Relaxed structures: GeSi3

Biaxial strain was applied to GeSi3 in the (100) plane. Positive strain is tensile. Indices refer to the conventional cell of the ordered crystal (P-4m2). On the cubic axes of the simpler crystal in which Si and Ge aren't told apart, (100) is of the type {110}. The atoms and the rest of the lattice relaxed, so that the only stress is the imposed one.

GeSi3 (P-4m2), -3% biaxial strain in the (100) plane, relaxed in PBE (GPAW):
{"group": "Pmm2", "cell": {"a": 3.803, "b": 3.986, "c": 5.371}, "sites": [["Ge", "1a", 0, 0, 0.9963], ["Si", "1b", 0, 0.5, 0.747], ["Si", "1c", 0.5, 0, 0.26], ["Si", "1d", 0.5, 0.5, 0.4967]]}

GeSi3 (P-4m2), -1.5% biaxial strain in the (100) plane, relaxed in PBE (GPAW):
{"group": "Pmm2", "cell": {"a": 3.862, "b": 3.95, "c": 5.454}, "sites": [["Ge", "1a", 0, 0, 0.9983], ["Si", "1b", 0, 0.5, 0.7452], ["Si", "1c", 0.5, 0, 0.2579], ["Si", "1d", 0.5, 0.5, 0.4985]]}

GeSi3 (P-4m2), +1.5% biaxial strain in the (100) plane, relaxed in PBE (GPAW):
{"group": "Pmm2", "cell": {"a": 3.895, "b": 3.979, "c": 5.62}, "sites": [["Ge", "1a", 0, 0, 0.9987], ["Si", "1b", 0, 0.5, 0.745], ["Si", "1c", 0.5, 0, 0.2575], ["Si", "1d", 0.5, 0.5, 0.4988]]}

GeSi3 (P-4m2), +3% biaxial strain in the (100) plane, relaxed in PBE (GPAW):
{"group": "Pmm2", "cell": {"a": 3.875, "b": 4.038, "c": 5.703}, "sites": [["Ge", "1a", 0, 0, 0.9977], ["Si", "1b", 0, 0.5, 0.7459], ["Si", "1c", 0.5, 0, 0.2584], ["Si", "1d", 0.5, 0.5, 0.498]]}

GeSi3 (P-4m2), +3% biaxial strain in the (100) plane, other dimensions held, relaxed in PBE (GPAW):
{"group": "Pmm2", "cell": {"a": 3.92, "b": 4.038, "c": 5.703}, "sites": [["Ge", "1a", 0, 0, 0.9984], ["Si", "1b", 0, 0.5, 0.7453], ["Si", "1c", 0.5, 0, 0.2577], ["Si", "1d", 0.5, 0.5, 0.4986]]}
